Monoclinic Ga2AlNAs2 from first principles

Ga2AlNAs2 was modelled from Ga2AlPAs2 (Cm; itself made from GaAs by substitution) by replacing P by N.

Method
We optimised the atoms and lattice with plane-wave r2SCAN in VASP, keeping the symmetry. For comparison we relaxed it with PBEsol (VASP) and the machine-learned potential PET-OMat-S.

Computing times, on virtual CPUs of a shared Intel Xeon server
Method | k-points | One run
r2SCAN (VASP) | 10×10×7 | 2.6 min on 8 CPUs
PBEsol (VASP) | 10×10×7 | 4.3 min on 2 CPUs
MS2 (VASP) | 10×10×7 | 9 min on 2 CPUs
PET-OMat-S | n/a | under 1 s on 1 CPU
One run is the wall time to compute the 6-atom cell from scratch, at fixed geometry with those k-points, plus any analysis of its bands, orbitals and charges, which differs between methods.

The density of states is a broadened average over interpolated bands, and can be 20% or more from the value at the Fermi level itself.

Properties
Property | Method and value
Formation energy (eV/atom) | r2SCAN gives −0.471, PBEsol gives −0.353, PET-OMat-S gives −0.349
Volume per atom (Å³) | r2SCAN gives 18.25, PBEsol gives 18.18, PET-OMat-S gives 18.84
Bulk modulus (GPa) | PET-OMat-S gives 81
Density of states at E_F (states/eV per atom) | r2SCAN gives 0.02, PBEsol gives 0.04

It has no band gap in r2SCAN.

Stability
At 0 K, PET-OMat-S finds no imaginary vibration in a supercell of 48 atoms.

Structure
The crystal is monoclinic (Cm). Its primitive cell in extended XYZ format, in Å:
6
Lattice="6.2075 -1.8718 0.0362 6.2075 1.8718 0.0362 -2.2295 0 4.6979" pbc="T T T"
Al 6.59 0 2.876
N 5.66 0 1.247
Ga -0.117 0 0.272
Ga 3.72 0 1.561
As -0.001 0 4.31
As 9.053 0 2.834